Cu2Cl3 (R-3c)

Cu2Cl3 was built from Ag2Cl3 (R-3c) by replacing Ag by Cu.

Method
Structure relaxed by LDA in the program GPAW. Also run on that structure: PBEsol (VASP). Relaxed separately: the machine-learned potential SevenNet-l3i5.

Computing times, on virtual CPUs of a shared server
Method | k-points | One run
LDA (GPAW) | 6×6×6 | 3.2 min on 4 CPUs
PBEsol (VASP) | 6×6×6 | not given
SevenNet-l3i5 | n/a | under 1 s on 1 CPU
One run is the wall time to compute the 10-atom cell from scratch, at fixed geometry with those k-points, plus any analysis of its bands, orbitals and charges, which differs between methods.

A machine-learned potential finds that this structure, once disturbed, distorts and gains at least 57 meV per atom. The density of states is a broadened average over interpolated bands, and can be 20% or more from the value at the Fermi level itself. LDA often misses the gap of magnetic compounds like this one. The spins were started parallel, and another order may lie lower.

Structure
The crystal is trigonal (R-3c). Its primitive cell in extended XYZ format, in Å:
10
Lattice="2.9918 1.7273 5.467 -2.9918 1.7273 5.467 0 -3.4546 5.467" pbc="T T T"
Cl -2.035 -0.07 6.834
Cl 1.078 -1.727 6.834
Cl 0.957 1.797 6.834
Cl -0.957 -1.797 9.567
Cl -1.078 1.727 9.567
Cl 2.035 0.07 9.567
Cu 0 0 5.63
Cu 0 0 2.57
Cu 0 0 13.831
Cu 0 0 10.771

Stability
At 0 K, SevenNet-l3i5 finds it unstable, with imaginary vibration at the zone centre (down to 46i cm⁻¹).

Properties
Method | Formation energy (eV/atom) | Spin moment per atom (μB) | Volume per atom (Å³) | Density of states at E_F (states/eV per atom)
LDA | −0.643 | 0.15 | 16.95 | 0.92
SevenNet-l3i5 | −0.476 | n/a | 18.77 | n/a
PBEsol | n/a | 0.20 | n/a | 0.76

It has no band gap in LDA, and the states at the Fermi level are mainly Cu d and Cl p.